Relaxed structures: WMo

In WMo, every Mo atom was replaced by Ti, V or Ta. Each began in the structure of WMo, and the atoms and the lattice relaxed within its symmetry.

WMo (Fd-3m), relaxed in MS-B86bl (VASP):
{"group": "Fd-3m", "origin": 2, "cell": {"a": 6.31}, "sites": [["Mo", "8b", 0.125, 0.125, 0.625], ["W", "8a", 0.125, 0.125, 0.125]]}

WTi (Fd-3m), relaxed in r2SCAN (our DFT code):
{"group": "Fd-3m", "origin": 2, "cell": {"a": 6.355}, "sites": [["Ti", "8b", 0.125, 0.125, 0.625], ["W", "8a", 0.125, 0.125, 0.125]]}

WTi (Fd-3m), relaxed in PBEsol (our DFT code):
{"group": "Fd-3m", "origin": 2, "cell": {"a": 6.308}, "sites": [["Ti", "8b", 0.125, 0.125, 0.625], ["W", "8a", 0.125, 0.125, 0.125]]}

WTi (Fd-3m), relaxed in LDA (Quantum ESPRESSO):
{"group": "Fd-3m", "origin": 2, "cell": {"a": 6.25}, "sites": [["Ti", "8b", 0.125, 0.125, 0.625], ["W", "8a", 0.125, 0.125, 0.125]]}

WTi (Fd-3m), relaxed in MS-B86bl (VASP):
{"group": "Fd-3m", "origin": 2, "cell": {"a": 6.349}, "sites": [["Ti", "8b", 0.125, 0.125, 0.625], ["W", "8a", 0.125, 0.125, 0.125]]}

WTi (Fd-3m), relaxed in r2SCAN+SOC (our DFT code):
{"group": "Fd-3m", "origin": 2, "cell": {"a": 6.355}, "sites": [["Ti", "8b", 0.125, 0.125, 0.625], ["W", "8a", 0.125, 0.125, 0.125]]}

WV (Fd-3m), relaxed in MS-B86bl (VASP):
{"group": "Fd-3m", "origin": 2, "cell": {"a": 6.152}, "sites": [["V", "8b", 0.125, 0.125, 0.625], ["W", "8a", 0.125, 0.125, 0.125]]}

WV (Fd-3m), relaxed in r2SCAN+SOC (our DFT code):
{"group": "Fd-3m", "origin": 2, "cell": {"a": 6.155}, "sites": [["V", "8b", 0.125, 0.125, 0.625], ["W", "8a", 0.125, 0.125, 0.125]]}

WTa (Fd-3m), relaxed in MS-B86bl (VASP):
{"group": "Fd-3m", "origin": 2, "cell": {"a": 6.425}, "sites": [["Ta", "8b", 0.125, 0.125, 0.625], ["W", "8a", 0.125, 0.125, 0.125]]}

WTa (Fd-3m), held on the lattice of WMo, relaxed in r2SCAN (our DFT code):
{"group": "Fd-3m", "origin": 2, "cell": {"a": 6.321}, "sites": [["Ta", "8b", 0.125, 0.125, 0.625], ["W", "8a", 0.125, 0.125, 0.125]]}

WTa (Fd-3m), held on the lattice of WMo, relaxed in PBEsol (our DFT code):
{"group": "Fd-3m", "origin": 2, "cell": {"a": 6.286}, "sites": [["Ta", "8b", 0.125, 0.125, 0.625], ["W", "8a", 0.125, 0.125, 0.125]]}

WTa (Fd-3m), held on the lattice of WMo, relaxed in LDA (Quantum ESPRESSO):
{"group": "Fd-3m", "origin": 2, "cell": {"a": 6.247}, "sites": [["Ta", "8b", 0.125, 0.125, 0.625], ["W", "8a", 0.125, 0.125, 0.125]]}

WTa (Fd-3m), held on the lattice of WMo, relaxed in MS-B86bl (VASP):
{"group": "Fd-3m", "origin": 2, "cell": {"a": 6.31}, "sites": [["Ta", "8b", 0.125, 0.125, 0.625], ["W", "8a", 0.125, 0.125, 0.125]]}

WTa (Fd-3m), held on the lattice of WMo, relaxed in r2SCAN+SOC (our DFT code):
{"group": "Fd-3m", "origin": 2, "cell": {"a": 6.321}, "sites": [["Ta", "8b", 0.125, 0.125, 0.625], ["W", "8a", 0.125, 0.125, 0.125]]}
